Relaxed structures: NaVO2

One point defect at a time was put into strained NaVO2: O vacancy; Na vacancy. The perfect cell has 36 atoms. Its lattice was held, and the atoms relaxed.

NaVO2 (C2/m), under +1.5% of biaxial strain in the (001) plane ({0001} on the underlying hexagonal axes), spin-polarized, not the ground state, relaxed in PBEsol (Quantum ESPRESSO):
{"group": "C2/m", "cell": {"a": 5.185, "b": 3.006, "c": 5.626, "beta": 107.96}, "sites": [["Na", "2b", 0, 0.5, 0], ["O", "4i", 0.2336, 0.5, 0.7007], ["V", "2c", 0, 0, 0.5]]}

A neutral O vacancy in NaVO2 (C2/m), under +1.5% of biaxial strain in the (001) plane ({0001} on the underlying hexagonal axes), 36-atom cell, spin-polarized, not the ground state, relaxed in PBEsol (Quantum ESPRESSO):
35
Lattice="3.0126 3.4618 5.3524 1.5434 4.3218 -5.3524 -5.9775 3.4988 5.3432" pbc="T T T"
V 0.815 3.877 -4.002
Na 0.799 5.639 -1.356
O -3.7 6.52 0.202
O -0.711 1.308 0.273
O -2.197 3.942 0.26
O -0.716 6.472 0.26
O 2.308 6.465 0.273
V -2.198 2.207 1.332
V 0.768 2.227 1.326
V -0.658 4.74 1.321
V 2.231 4.726 1.326
V -3.698 4.838 1.341
V -2.233 7.342 1.341
V 0.796 7.322 1.332
O 2.229 3.05 2.422
O -0.689 3.067 2.42
O -2.208 5.647 2.425
O 0.786 5.585 2.42
O -3.692 8.24 2.406
O -0.711 8.224 2.371
O 2.313 8.226 2.373
Na -5.22 3.943 3.994
Na -2.228 3.916 4.027
Na -3.693 6.516 4.021
Na -0.708 6.512 4.027
Na 2.284 6.491 3.996
Na -2.198 9.107 3.994
Na 0.814 9.103 3.972
Na 0.773 3.902 4.061
O -3.748 4.776 5.629
O -2.202 7.416 5.628
O -0.727 4.78 5.661
V -2.251 5.672 6.681
O -0.71 6.541 7.724
O -2.183 9.133 7.758

A neutral Na vacancy in NaVO2 (C2/m), under +1.5% of biaxial strain in the (001) plane ({0001} on the underlying hexagonal axes), 36-atom cell, spin-polarized, not the ground state, relaxed in PBEsol (Quantum ESPRESSO):
{"group": "C2/m", "cell": {"a": 10.839, "b": 9.019, "c": 8.748, "beta": 118.61}, "sites": [["Na", "4g", 0, 0.3188, 0], ["Na", "4i", 0.1632, 0.5, 0.3312], ["Na", "8j", 0.164, 0.1622, 0.3244], ["O", "4i", 0.0213, 0, 0.7422], ["O", "4i", 0.1426, 0.5, 0.5888], ["O", "4i", 0.1822, 0.5, 0.0728], ["O", "8j", 0.0241, 0.3275, 0.7447], ["O", "8j", 0.1446, 0.1644, 0.5908], ["O", "8j", 0.1991, 0.1697, 0.0821], ["V", "2c", 0, 0, 0.5], ["V", "4h", 0, 0.3297, 0.5], ["V", "4i", 0.1661, 0.5, 0.8307], ["V", "8j", 0.1667, 0.1572, 0.8384]]}
